Computed properties of Pd2GeSi (Pmn21)

Pd2GeSi was derived from Pt2GeSi (Pmn21; itself made from PtSi by substitution) by replacing Pt by Pd.

How was it computed?
The geometry is from PBEsol (420 eV cutoff) under symmetry constraints. Values from the machine-learned potential PET-OMat-S follow a separate relaxation.

Computing times, on virtual CPUs of a shared Intel Xeon (Granite Rapids) server
Method | k-points | One run
PBEsol | 10×7×6 | 4.1 min on 1 CPU
r2SCAN+D3(BJ) | 10×7×6 | 4.5 min on 2 CPUs
PET-OMat-S | n/a | 1.4 s on 1 CPU
One run is the wall time to compute the 8-atom cell from scratch, at fixed geometry with those k-points, plus any analysis of its bands, orbitals and charges, which differs between methods.

The density of states is a broadened average over interpolated bands, and can be 20% or more from the value at the Fermi level itself.

Where are the atoms?
The crystal is orthorhombic (Pmn21). Its primitive cell in POSCAR format:
Pd2GeSi
1.0
0 -3.4873 0
0 0 5.6667
-6.1414 0 0
Si Ge Pd
2 2 4
Direct
0.5 0.0687 0.9225
0 0.9313 0.4225
0 0.4309 0.0759
0.5 0.5691 0.5759
0.5 0.2342 0.3118
0 0.245 0.6899
0.5 0.755 0.1899
0 0.7658 0.8118

What does the calculation predict?
Method | Formation energy (eV/atom) | Volume per atom (Å³) | Bulk modulus (GPa) | Density of states within 0.4 eV of E_F (states/eV per atom)
PBEsol | −0.566 | 15.17 | n/a | 0.27
PET-OMat-S | −0.484 | 15.84 | 134 | n/a

It has no band gap in PBEsol.

What is known of its stability?
At 0 K, PET-OMat-S finds no imaginary vibration in a supercell of 16 atoms.